Relaxed structures: AuCuAl4

One point defect at a time was put into AuCuAl4: Cu-on-Al antisite; Al-on-Cu antisite; Cu-on-Au antisite. The perfect cell has 24 atoms. Its lattice was held, and the atoms relaxed.

AuCuAl4 (I422), relaxed in PBEsol (VASP):
{"group": "I422", "cell": {"a": 6.15, "c": 5.035}, "sites": [["Al", "8j", 0.1531, 0.3469, 0.25], ["Au", "2b", 0, 0, 0.5], ["Cu", "2a", 0, 0, 0]]}

A neutral Cu-on-Al antisite in AuCuAl4 (I422), 24-atom cell, relaxed in PBEsol (VASP):
24
Lattice="0 -6.1495 5.0354 -6.1495 0 5.0354 -6.1495 0 -5.0354" pbc="T T T"
Au -6.195 -0.061 -2.512
Al -8.346 -0.88 -1.253
Al -5.203 -2.156 -1.195
Au -9.2 -3.037 0.004
Cu -0.037 -0.03 0.005
Al -8.277 -5.199 1.245
Cu -5.146 -4.078 1.259
Al -6.973 -2.251 1.259
Al -0.885 -2.189 1.259
Al -10.198 -0.916 1.257
Al -4.026 -0.947 1.272
Cu -9.231 -3.074 2.517
Cu -3.044 -3.037 2.513
Au -6.187 -0.025 2.514
Al -4.081 -5.123 3.681
Al -7.068 -4.021 3.713
Al -5.19 -2.144 3.746
Al -0.931 -4.035 3.807
Al -8.344 -0.878 3.771
Al -10.251 -5.144 3.872
Cu -6.15 -6.142 5.036
Au -9.163 -3.03 5.03
Al -8.308 -5.175 6.296
Al -5.152 -4.073 6.294

A neutral Al-on-Cu antisite in AuCuAl4 (I422), 24-atom cell, relaxed in PBEsol (VASP):
{"group": "I422", "cell": {"a": 8.697, "c": 10.071}, "sites": [["Al", "2a", 0, 0, 0], ["Al", "16k", 0.0942, 0.2488, 0.3754], ["Al", "16k", 0.1021, 0.2588, 0.8681], ["Au", "4c", 0, 0.5, 0], ["Au", "4e", 0, 0, 0.2462], ["Cu", "2b", 0, 0, 0.5], ["Cu", "4d", 0, 0.5, 0.25]]}

A neutral Cu-on-Au antisite in AuCuAl4 (I422), 24-atom cell, relaxed in PBEsol (VASP):
{"group": "I422", "cell": {"a": 8.697, "c": 10.071}, "sites": [["Al", "16k", 0.0922, 0.2442, 0.1205], ["Al", "16k", 0.0975, 0.2486, 0.6271], ["Au", "2b", 0, 0, 0.5], ["Au", "4d", 0, 0.5, 0.25], ["Cu", "2a", 0, 0, 0], ["Cu", "4c", 0, 0.5, 0], ["Cu", "4e", 0, 0, 0.2431]]}
